Computed properties of VNbC2 (I41/amd)

This crystal was modelled from TaNbC2 (I41/amd; itself made from TaC by substitution) by replacing Ta by V.

Method
We optimised the atoms and lattice with plane-wave r2SCAN in our DFT code, keeping the symmetry. We then ran the hybrid HSE06 (our DFT code) on the result. For comparison we relaxed it with PBEsol (our DFT code) and the machine-learned potential PET-OMat-S.

Computing times, on virtual CPUs of a shared AMD EPYC server
Method | k-points | One run
r2SCAN (our DFT code) | 12×12×12 | 56 s on 1 CPU
r2SCAN (VASP) | 12×12×12 | not given
PBEsol (our DFT code) | 12×12×12 | 41 s on 1 CPU
r2SCAN+rVV10 (VASP) | 12×12×12 | not given
HSE06 (our DFT code) | 10×10×10 | 42 s on 8 CPUs
PET-OMat-S | n/a | under 1 s on 1 CPU
One run is the wall time to compute the 8-atom cell from scratch, at fixed geometry with those k-points, plus any analysis of its bands, orbitals and charges, which differs between methods.

The formation energy's elemental references include diamond-cubic C. HSE06 tends to make a metal's bands too wide and its moments too large, so a GGA is often nearer to measurement. The density of states is a broadened average over interpolated bands, and can be 20% or more from the value at the Fermi level itself.

Structure
The crystal is tetragonal, I41/amd (No. 141, origin choice 1), with a = 4.345 Å, c = 8.632 Å. Its sites are C 8e (0, 0, 0.255); Nb 4a (0, 0, 0); V 4b (0, 0, 1/2).

Properties
Formation energy (eV/atom): r2SCAN gives −0.573, PBEsol gives −0.513, PET-OMat-S gives −0.433
Volume per atom (Å³): r2SCAN gives 10.19, PBEsol gives 9.97, PET-OMat-S gives 10.33
Bulk modulus (GPa): PBEsol gives 317, PET-OMat-S gives 286
Density of states at E_F (states/eV per atom): r2SCAN gives 0.50, HSE06 gives 0.40, PBEsol gives 0.50
Shear modulus (GPa): PBEsol gives 209, PET-OMat-S gives 171
Debye temperature from elasticity (K): PBEsol gives 838, PET-OMat-S gives 765
Highest phonon at Γ (cm⁻¹): PBEsol gives 642, PET-OMat-S gives 623

It has no band gap in r2SCAN, and the states at the Fermi level are mainly V d and Nb d. It has none in HSE06 either.

Stability
At 0 K, PBEsol finds an imaginary vibration in a supercell of 512 atoms, which may only come from too few k-points.